Relaxed structures: SrNi2Ge

One point defect at a time was put into SrNi2Ge: Ge-on-Ni antisite; Sr vacancy; Sr interstitial. The perfect cell has 32 atoms. Its lattice was held, and the atoms relaxed.

A neutral Ge-on-Ni antisite in SrNi2Ge (P63/mmc), 32-atom cell, relaxed in r2SCAN:
{"group": "P3m1", "cell": {"a": 8.193, "c": 10.47}, "sites": [["Ge", "1a", 0, 0, 0.568], ["Ge", "1b", "1/3", "2/3", 0.0036], ["Ge", "1b", "1/3", "2/3", 0.5091], ["Ge", "3d", 0.3333, 0.1666, 0.9998], ["Ge", "3d", 0.3457, 0.1728, 0.4805], ["Ni", "1a", 0, 0, 0.9716], ["Ni", "1c", "2/3", "1/3", 0.026], ["Ni", "1c", "2/3", "1/3", 0.4479], ["Ni", "3d", 0.0001, 0.5001, 0.9669], ["Ni", "3d", 0.0014, 0.5007, 0.5306], ["Ni", "3d", 0.161, 0.3221, 0.4751], ["Ni", "3d", 0.1666, 0.3331, 0.0355], ["Sr", "1a", 0, 0, 0.2514], ["Sr", "1c", "2/3", "1/3", 0.7424], ["Sr", "3d", 0.0024, 0.5012, 0.2464], ["Sr", "3d", 0.1705, 0.3411, 0.7584]]}

A neutral Ge-on-Ni antisite in SrNi2Ge (P63/mmc), 32-atom cell, relaxed in PBEsol:
{"group": "P3m1", "cell": {"a": 8.156, "c": 10.357}, "sites": [["Ge", "1a", 0, 0, 0.5694], ["Ge", "1b", "1/3", "2/3", 0.0038], ["Ge", "1b", "1/3", "2/3", 0.5086], ["Ge", "3d", 0.3331, 0.1666, 0.9999], ["Ge", "3d", 0.3454, 0.1727, 0.4802], ["Ni", "1a", 0, 0, 0.9694], ["Ni", "1c", "2/3", "1/3", 0.0274], ["Ni", "1c", "2/3", "1/3", 0.4474], ["Ni", "3d", 0.0001, 0.5001, 0.9661], ["Ni", "3d", 0.0011, 0.5006, 0.5314], ["Ni", "3d", 0.1611, 0.3223, 0.4744], ["Ni", "3d", 0.1665, 0.333, 0.0365], ["Sr", "1a", 0, 0, 0.2507], ["Sr", "1c", "2/3", "1/3", 0.7428], ["Sr", "3d", 0.0027, 0.5014, 0.2465], ["Sr", "3d", 0.171, 0.3419, 0.7586]]}

A neutral Sr vacancy in SrNi2Ge (P63/mmc), 32-atom cell, relaxed in r2SCAN:
{"group": "P-6m2", "cell": {"a": 8.193, "c": 10.47}, "sites": [["Ge", "2h", "1/3", "2/3", 0.2494], ["Ge", "6n", 0.3344, 0.1672, 0.2499], ["Ni", "2g", 0, 0, 0.2677], ["Ni", "2i", "2/3", "1/3", 0.2163], ["Ni", "6n", 0.1675, 0.335, 0.2232], ["Ni", "6n", 0.5004, 0.0009, 0.283], ["Sr", "1f", "2/3", "1/3", 0.5], ["Sr", "3j", 0.5005, 0.001, 0], ["Sr", "3k", 0.1651, 0.3302, 0.5]]}

A neutral Sr vacancy in SrNi2Ge (P63/mmc), 32-atom cell, relaxed in PBEsol:
{"group": "P-6m2", "cell": {"a": 8.156, "c": 10.357}, "sites": [["Ge", "2g", 0, 0, 0.25], ["Ge", "6n", 0.0006, 0.5003, 0.2495], ["Ni", "2h", "1/3", "2/3", 0.2151], ["Ni", "2i", "2/3", "1/3", 0.2685], ["Ni", "6n", 0.1672, 0.3344, 0.2839], ["Ni", "6n", 0.3315, 0.1657, 0.2219], ["Sr", "1d", "1/3", "2/3", 0.5], ["Sr", "3j", 0.1669, 0.3337, 0], ["Sr", "3k", 0.3369, 0.1685, 0.5]]}

A neutral Sr interstitial in SrNi2Ge (P63/mmc), 32-atom cell, relaxed in r2SCAN:
{"group": "P-6m2", "cell": {"a": 8.193, "c": 10.47}, "sites": [["Ge", "2h", "1/3", "2/3", 0.2131], ["Ge", "6n", 0.3368, 0.1684, 0.2492], ["Ni", "2g", 0, 0, 0.2804], ["Ni", "2i", "2/3", "1/3", 0.2184], ["Ni", "6n", 0.005, 0.5025, 0.2897], ["Ni", "6n", 0.1672, 0.3344, 0.2199], ["Sr", "1a", 0, 0, 0], ["Sr", "1d", "1/3", "2/3", 0.5], ["Sr", "1f", "2/3", "1/3", 0.5], ["Sr", "3j", 0.503, 0.0061, 0], ["Sr", "3k", 0.1348, 0.2695, 0.5]]}

A neutral Sr interstitial in SrNi2Ge (P63/mmc), 32-atom cell, relaxed in PBEsol:
{"group": "P-6m2", "cell": {"a": 8.156, "c": 10.357}, "sites": [["Ge", "2h", "1/3", "2/3", 0.2113], ["Ge", "6n", 0.3368, 0.1684, 0.2496], ["Ni", "2g", 0, 0, 0.2808], ["Ni", "2i", "2/3", "1/3", 0.2177], ["Ni", "6n", 0.0056, 0.5028, 0.2908], ["Ni", "6n", 0.167, 0.3341, 0.2187], ["Sr", "1a", 0, 0, 0], ["Sr", "1d", "1/3", "2/3", 0.5], ["Sr", "1f", "2/3", "1/3", 0.5], ["Sr", "3j", 0.5034, 0.0067, 0], ["Sr", "3k", 0.1348, 0.2697, 0.5]]}
